Relaxed structures: InGaPAs

Biaxial strain was applied to InGaPAs in the (0001) plane. Positive strain is tensile. Indices refer to the conventional cell of the ordered crystal (R3m). The atoms and the rest of the lattice relaxed, so that the only stress is the imposed one.

InGaPAs (R3m), -2% biaxial strain in the (0001) plane, relaxed in PBE (VASP):
{"group": "R3m", "cell": {"a": 4.058, "c": 20.482}, "sites": [["As", "3a", 0, 0, 0.0039], ["Ga", "3a", 0, 0, 0.3781], ["In", "3a", 0, 0, 0.8738], ["P", "3a", 0, 0, 0.4942]]}

InGaPAs (R3m), +2% biaxial strain in the (0001) plane, relaxed in PBE (VASP):
{"group": "R3m", "cell": {"a": 4.224, "c": 20.091}, "sites": [["As", "3a", 0, 0, 0.9949], ["Ga", "3a", 0, 0, 0.6229], ["In", "3a", 0, 0, 0.1281], ["P", "3a", 0, 0, 0.5042]]}

InGaPAs (R3m), +2% biaxial strain in the (0001) plane, other dimensions held, relaxed in PBE (VASP):
{"group": "R3m", "cell": {"a": 4.224, "c": 20.28}, "sites": [["As", "3a", 0, 0, 0.9951], ["Ga", "3a", 0, 0, 0.6226], ["In", "3a", 0, 0, 0.1278], ["P", "3a", 0, 0, 0.5044]]}
